Trigonal CoNi2Cu2 from first principles

The starting structure is that of Cu (Fm-3m), with 1/5 of the Cu replaced by Co and 2/5 of the Cu replaced by Ni in one ordered arrangement.

Method
We optimised the atoms and lattice with plane-wave PBE in VASP, keeping the symmetry. For comparison we relaxed it with the machine-learned potential SevenNet-l3i5.

Computing times, on virtual CPUs of a shared server
Method | k-points | One run
PBE (VASP) | 16×16×16 | 3.5 min on 12 CPUs
SevenNet-l3i5 | n/a | under 1 s on 1 CPU
One run is the wall time to compute the 5-atom cell from scratch, at fixed geometry with those k-points, plus any analysis of its bands, orbitals and charges, which differs between methods.

The density of states is a broadened average over interpolated bands, and can be 20% or more from the value at the Fermi level itself. The spins were started parallel, and another order may lie lower. The k-mesh alone can make changes of about 3% in the density of states, so its trend here is hardly resolved.

Structure
The crystal is trigonal (R3m). Its primitive cell in fractional coordinates:
a, b, c = 2.508, 2.508, 10.459 Å; α, β, γ = 96.89°, 96.89°, 60°
Co 0.9977 0.9977 0.993
Ni 0.6004 0.6004 0.8013
Ni 0.2015 0.2015 0.6045
Cu 0.8012 0.8012 0.4037
Cu 0.3992 0.3992 0.1975

Properties
Property | Method and value
Formation energy (eV/atom) | PBE gives 0.033, SevenNet-l3i5 gives 0.022
Spin moment per atom (μB) | PBE gives 0.52
Volume per atom (Å³) | PBE gives 11.28, SevenNet-l3i5 gives 11.29
Bulk modulus (GPa) | SevenNet-l3i5 gives 203
Density of states at E_F (states/eV per atom) | PBE gives 0.98

It has no band gap in PBE, and the states at the Fermi level are mainly Ni d and Co d. The force field EAM disagrees on the bulk modulus, giving 147 GPa.

Stability
At 0 K, SevenNet-l3i5 finds no imaginary vibration in a supercell of 80 atoms. In PBE it is unstable against its elements.